Computed properties of Li2NbBiSe6 (R-3)

This crystal was built from Li2NbBiO6 (R-3; itself made from LiNbO3 by substitution) by replacing O by Se.

We optimised the atoms and lattice with plane-wave PBEsol in VASP, keeping the symmetry. For comparison we relaxed it with the machine-learned potential MACE-MPA-0.

Computing times, on virtual CPUs of a shared server
Method | k-points | One run
PBEsol (VASP) | 7×7×7 | 5.7 min on 2 CPUs
r2SCAN (VASP) | 7×7×7 | 6.8 min on 4 CPUs
MACE-MPA-0 | n/a | under 1 s on 1 CPU
One run is the wall time to compute the 10-atom cell from scratch, at fixed geometry with those k-points, plus any analysis of its bands, orbitals and charges, which differs between methods.

An atom moved by 1.0 Å as the cell relaxed, so its bonds may not be those that it was built with. A machine-learned potential finds that this structure, once disturbed, distorts and gains at least 95 meV per atom. The density of states is a broadened average over interpolated bands, and can be 20% or more from the value at the Fermi level itself.

Trigonal, R-3 (No. 148, hexagonal axes), with a = 6.326 Å, c = 19.240 Å
Li 6c (0, 0, 0.1607)
Se 18f (0.0393, 0.3265, 0.2482)
Nb 3b (0, 0, 1/2)
Bi 3a (0, 0, 0)

Property | PBEsol | MACE-MPA-0
Formation energy (eV/atom) | −0.504 | −0.533
Volume per atom (Å³) | 22.23 | 25.24
Density of states at E_F (states/eV per atom) | 0.64 | n/a

It has no band gap in PBEsol, and the states at the Fermi level are mainly Se p.

At 0 K, MACE-MPA-0 finds it unstable, with imaginary vibration at the zone centre (down to 73i cm⁻¹).